Relaxed structures: YSc3Al2N6

The Sc and Y atoms of YSc3Al2N6 were arranged in different patterns on the sites that they share. All patterns used one cell of 24 atoms with 8 of these sites, and the atoms and the lattice relaxed.

YSc3Al2N6 (P3m1), P3m1 order with 17% unlike pairs, relaxed in r2SCAN (VASP):
{"group": "P3m1", "cell": {"a": 3.142, "c": 15.299}, "sites": [["Al", "1a", 0, 0, 0.5042], ["Al", "1b", "1/3", "2/3", 0.8225], ["N", "1a", 0, 0, 0.2594], ["N", "1a", 0, 0, 0.7488], ["N", "1b", "1/3", "2/3", 0.0882], ["N", "1b", "1/3", "2/3", 0.5773], ["N", "1c", "2/3", "1/3", 0.4307], ["N", "1c", "2/3", "1/3", 0.8949], ["Sc", "1b", "1/3", "2/3", 0.3454], ["Sc", "1c", "2/3", "1/3", 0.174], ["Sc", "1c", "2/3", "1/3", 0.6633], ["Y", "1a", 0, 0, 0.9915]]}

YSc3Al2N6 (P3m1), P3m1 order with 17% unlike pairs, relaxed in PBE (Quantum ESPRESSO):
{"group": "P3m1", "cell": {"a": 3.154, "c": 15.32}, "sites": [["Al", "1a", 0, 0, 0.504], ["Al", "1b", "1/3", "2/3", 0.8226], ["N", "1a", 0, 0, 0.2593], ["N", "1a", 0, 0, 0.7482], ["N", "1b", "1/3", "2/3", 0.0886], ["N", "1b", "1/3", "2/3", 0.5776], ["N", "1c", "2/3", "1/3", 0.4299], ["N", "1c", "2/3", "1/3", 0.8953], ["Sc", "1b", "1/3", "2/3", 0.3451], ["Sc", "1c", "2/3", "1/3", 0.1742], ["Sc", "1c", "2/3", "1/3", 0.6633], ["Y", "1a", 0, 0, 0.9919]]}

YSc3Al2N6 (P-3m1), relaxed in PBE (Quantum ESPRESSO):
{"group": "P-3m1", "cell": {"a": 3.152, "c": 15.334}, "sites": [["Al", "2d", "1/3", "2/3", 0.3408], ["N", "2c", 0, 0, 0.2672], ["N", "2d", "1/3", "2/3", 0.0968], ["N", "2d", "1/3", "2/3", 0.5852], ["Sc", "1b", 0, 0, 0.5], ["Sc", "2d", "1/3", "2/3", 0.8178], ["Y", "1a", 0, 0, 0]]}

YSc3Al2N6 (P3m1), P3m1 order with 25% unlike pairs, relaxed in r2SCAN (VASP):
{"group": "P3m1", "cell": {"a": 3.141, "c": 30.611}, "sites": [["Al", "1b", "1/3", "2/3", 0.2512], ["Al", "1b", "1/3", "2/3", 0.7513], ["Al", "1c", "2/3", "1/3", 0.4103], ["Al", "1c", "2/3", "1/3", 0.9104], ["N", "1a", 0, 0, 0.2145], ["N", "1a", 0, 0, 0.4468], ["N", "1a", 0, 0, 0.7147], ["N", "1a", 0, 0, 0.9467], ["N", "1b", "1/3", "2/3", 0.1289], ["N", "1b", "1/3", "2/3", 0.3735], ["N", "1b", "1/3", "2/3", 0.6291], ["N", "1b", "1/3", "2/3", 0.8737], ["N", "1c", "2/3", "1/3", 0.0433], ["N", "1c", "2/3", "1/3", 0.2878], ["N", "1c", "2/3", "1/3", 0.5324], ["N", "1c", "2/3", "1/3", 0.788], ["Sc", "1a", 0, 0, 0.0862], ["Sc", "1a", 0, 0, 0.3307], ["Sc", "1a", 0, 0, 0.8309], ["Sc", "1b", "1/3", "2/3", 0.4895], ["Sc", "1c", "2/3", "1/3", 0.1718], ["Sc", "1c", "2/3", "1/3", 0.672], ["Y", "1a", 0, 0, 0.5808], ["Y", "1b", "1/3", "2/3", 0.9949]]}

YSc3Al2N6 (P3m1), P3m1 order with 25% unlike pairs, relaxed in PBE (Quantum ESPRESSO):
{"group": "P3m1", "cell": {"a": 3.153, "c": 30.655}, "sites": [["Al", "1b", "1/3", "2/3", 0.2511], ["Al", "1b", "1/3", "2/3", 0.7513], ["Al", "1c", "2/3", "1/3", 0.4103], ["Al", "1c", "2/3", "1/3", 0.9105], ["N", "1a", 0, 0, 0.2142], ["N", "1a", 0, 0, 0.4471], ["N", "1a", 0, 0, 0.7144], ["N", "1a", 0, 0, 0.947], ["N", "1b", "1/3", "2/3", 0.1288], ["N", "1b", "1/3", "2/3", 0.3732], ["N", "1b", "1/3", "2/3", 0.6292], ["N", "1b", "1/3", "2/3", 0.8734], ["N", "1c", "2/3", "1/3", 0.0436], ["N", "1c", "2/3", "1/3", 0.288], ["N", "1c", "2/3", "1/3", 0.5323], ["N", "1c", "2/3", "1/3", 0.7882], ["Sc", "1a", 0, 0, 0.0863], ["Sc", "1a", 0, 0, 0.3307], ["Sc", "1a", 0, 0, 0.8309], ["Sc", "1b", "1/3", "2/3", 0.4897], ["Sc", "1c", "2/3", "1/3", 0.1717], ["Sc", "1c", "2/3", "1/3", 0.6719], ["Y", "1a", 0, 0, 0.5808], ["Y", "1b", "1/3", "2/3", 0.9951]]}

YSc3Al2N6 (P3m1), P3m1 order with 8% unlike pairs, relaxed in r2SCAN (VASP):
{"group": "P3m1", "cell": {"a": 3.141, "c": 30.614}, "sites": [["Al", "1b", "1/3", "2/3", 0.2459], ["Al", "1b", "1/3", "2/3", 0.7567], ["Al", "1c", "2/3", "1/3", 0.405], ["Al", "1c", "2/3", "1/3", 0.9157], ["N", "1a", 0, 0, 0.2092], ["N", "1a", 0, 0, 0.4412], ["N", "1a", 0, 0, 0.7201], ["N", "1a", 0, 0, 0.9523], ["N", "1b", "1/3", "2/3", 0.1236], ["N", "1b", "1/3", "2/3", 0.3682], ["N", "1b", "1/3", "2/3", 0.6345], ["N", "1b", "1/3", "2/3", 0.879], ["N", "1c", "2/3", "1/3", 0.0379], ["N", "1c", "2/3", "1/3", 0.2825], ["N", "1c", "2/3", "1/3", 0.5378], ["N", "1c", "2/3", "1/3", 0.7933], ["Sc", "1a", 0, 0, 0.0808], ["Sc", "1a", 0, 0, 0.3254], ["Sc", "1a", 0, 0, 0.8362], ["Sc", "1b", "1/3", "2/3", 0.9951], ["Sc", "1c", "2/3", "1/3", 0.1665], ["Sc", "1c", "2/3", "1/3", 0.6774], ["Y", "1a", 0, 0, 0.5862], ["Y", "1b", "1/3", "2/3", 0.4894]]}

YSc3Al2N6 (P3m1), P3m1 order with 8% unlike pairs, relaxed in PBE (Quantum ESPRESSO):
{"group": "P3m1", "cell": {"a": 3.153, "c": 30.657}, "sites": [["Al", "1b", "1/3", "2/3", 0.2457], ["Al", "1b", "1/3", "2/3", 0.7567], ["Al", "1c", "2/3", "1/3", 0.4049], ["Al", "1c", "2/3", "1/3", 0.9159], ["N", "1a", 0, 0, 0.2087], ["N", "1a", 0, 0, 0.4413], ["N", "1a", 0, 0, 0.7198], ["N", "1a", 0, 0, 0.9527], ["N", "1b", "1/3", "2/3", 0.1234], ["N", "1b", "1/3", "2/3", 0.3678], ["N", "1b", "1/3", "2/3", 0.6346], ["N", "1b", "1/3", "2/3", 0.8789], ["N", "1c", "2/3", "1/3", 0.038], ["N", "1c", "2/3", "1/3", 0.2826], ["N", "1c", "2/3", "1/3", 0.5378], ["N", "1c", "2/3", "1/3", 0.7936], ["Sc", "1a", 0, 0, 0.0808], ["Sc", "1a", 0, 0, 0.3253], ["Sc", "1a", 0, 0, 0.8363], ["Sc", "1b", "1/3", "2/3", 0.9953], ["Sc", "1c", "2/3", "1/3", 0.1663], ["Sc", "1c", "2/3", "1/3", 0.6774], ["Y", "1a", 0, 0, 0.5863], ["Y", "1b", "1/3", "2/3", 0.4895]]}
